Relaxed structures: SrIrIn2Ga2

Films of SrIrIn2Ga2 with (001) faces were cut to different thicknesses. Each has the bulk's composition, and bare surfaces. Indices refer to the conventional cell of the ordered crystal (Pmma). The in-plane lattice was held at the bulk's, and all atoms relaxed.

The (001) surface of SrIrIn2Ga2 (Pmma), 7.3 Å film, relaxed in r2SCAN:
12
Lattice="8.34 0 0 0 4.2557 0 0 0 18.5646" pbc="T T F"
Sr 2.085 0 6.532
In 4.726 2.128 6.959
In 7.784 2.128 6.959
Ir 6.255 0 8.121
Ga 2.085 2.128 8.94
Ga 0 0 9.282
Ga 4.17 0 9.282
Ga 6.255 2.128 9.624
Ir 2.085 0 10.443
In 0.556 2.128 11.605
In 3.614 2.128 11.605
Sr 6.255 0 12.032

The (001) surface of SrIrIn2Ga2 (Pmma), 7.3 Å film, relaxed in PBEsol:
12
Lattice="8.3054 0 0 0 4.215 0 0 0 18.5646" pbc="T T F"
Sr 2.076 0 6.571
In 4.683 2.107 7.005
In 7.775 2.107 7.005
Ir 6.229 0 8.091
Ga 2.076 2.107 8.923
Ga 0 0 9.282
Ga 4.153 0 9.282
Ga 6.229 2.107 9.642
Ir 2.076 0 10.473
In 0.53 2.107 11.56
In 3.623 2.107 11.56
Sr 6.229 0 11.993

The (001) surface of SrIrIn2Ga2 (Pmma), 14.5 Å film, relaxed in r2SCAN:
24
Lattice="8.34 0 0 0 4.2557 0 0 0 25.8188" pbc="T T F"
Sr 2.085 0 6.509
In 4.738 2.128 6.927
In 7.772 2.128 6.927
Ir 6.255 0 8.053
Ga 2.085 2.128 8.871
Ga 4.188 0 9.234
Ga 8.322 0 9.234
Ga 6.255 2.128 9.633
Ir 2.085 0 10.39
In 0.473 2.128 11.416
In 3.697 2.128 11.416
Sr 6.255 0 12.096
Sr 2.085 0 13.723
In 4.643 2.128 14.403
In 7.867 2.128 14.403
Ir 6.255 0 15.429
Ga 2.085 2.128 16.185
Ga 0.018 0 16.585
Ga 4.152 0 16.585
Ga 6.255 2.128 16.948
Ir 2.085 0 17.766
In 0.568 2.128 18.892
In 3.602 2.128 18.892
Sr 6.255 0 19.309

The (001) surface of SrIrIn2Ga2 (Pmma), 14.5 Å film, relaxed in PBEsol:
24
Lattice="8.3054 0 0 0 4.215 0 0 0 25.8188" pbc="T T F"
Sr 2.076 0 6.57
In 4.697 2.107 6.979
In 7.761 2.107 6.979
Ir 6.229 0 8.065
Ga 2.076 2.107 8.898
Ga 4.162 0 9.258
Ga 8.296 0 9.258
Ga 6.229 2.107 9.66
Ir 2.076 0 10.442
In 0.466 2.107 11.445
In 3.687 2.107 11.445
Sr 6.229 0 12.098
Sr 2.076 0 13.721
In 4.619 2.107 14.374
In 7.84 2.107 14.374
Ir 6.229 0 15.377
Ga 2.076 2.107 16.159
Ga 0.01 0 16.561
Ga 4.143 0 16.561
Ga 6.229 2.107 16.921
Ir 2.076 0 17.754
In 0.545 2.107 18.84
In 3.608 2.107 18.84
Sr 6.229 0 19.249

The (001) surface of SrIrIn2Ga2 (Pmma), 21.8 Å film, relaxed in r2SCAN:
36
Lattice="8.34 0 0 0 4.2557 0 0 0 33.0731" pbc="T T F"
Sr 2.085 0 6.485
In 4.74 2.128 6.896
In 7.77 2.128 6.896
Ir 6.255 0 8.015
Ga 2.085 2.128 8.831
Ga 4.191 0 9.204
Ga 8.319 0 9.204
Ga 6.255 2.128 9.601
Ir 2.085 0 10.358
In 0.48 2.128 11.387
In 3.69 2.128 11.387
Sr 6.255 0 12.046
Sr 2.085 0 13.708
In 4.662 2.128 14.372
In 7.848 2.128 14.372
Ir 6.255 0 15.368
Ga 2.085 2.128 16.102
Ga 0 0 16.537
Ga 4.17 0 16.537
Ga 6.255 2.128 16.971
Ir 2.085 0 17.705
In 0.492 2.128 18.701
In 3.678 2.128 18.701
Sr 6.255 0 19.365
Sr 2.085 0 21.027
In 4.65 2.128 21.687
In 7.86 2.128 21.687
Ir 6.255 0 22.716
Ga 2.085 2.128 23.473
Ga 0.021 0 23.869
Ga 4.149 0 23.869
Ga 6.255 2.128 24.242
Ir 2.085 0 25.059
In 0.57 2.128 26.177
In 3.6 2.128 26.177
Sr 6.255 0 26.589

The (001) surface of SrIrIn2Ga2 (Pmma), 21.8 Å film, relaxed in PBEsol:
36
Lattice="8.3054 0 0 0 4.215 0 0 0 33.0731" pbc="T T F"
Sr 2.076 0 6.586
In 4.7 2.107 6.989
In 7.758 2.107 6.989
Ir 6.229 0 8.071
Ga 2.076 2.107 8.896
Ga 4.164 0 9.268
Ga 8.294 0 9.268
Ga 6.229 2.107 9.668
Ir 2.076 0 10.451
In 0.473 2.107 11.452
In 3.68 2.107 11.452
Sr 6.229 0 12.084
Sr 2.076 0 13.739
In 4.636 2.107 14.373
In 7.822 2.107 14.373
Ir 6.229 0 15.358
Ga 2.076 2.107 16.11
Ga 0 0 16.537
Ga 4.153 0 16.537
Ga 6.229 2.107 16.963
Ir 2.076 0 17.715
In 0.483 2.107 18.7
In 3.669 2.107 18.7
Sr 6.229 0 19.334
Sr 2.076 0 20.989
In 4.626 2.107 21.621
In 7.833 2.107 21.621
Ir 6.229 0 22.622
Ga 2.076 2.107 23.405
Ga 0.011 0 23.806
Ga 4.142 0 23.806
Ga 6.229 2.107 24.177
Ir 2.076 0 25.002
In 0.548 2.107 26.084
In 3.605 2.107 26.084
Sr 6.229 0 26.488
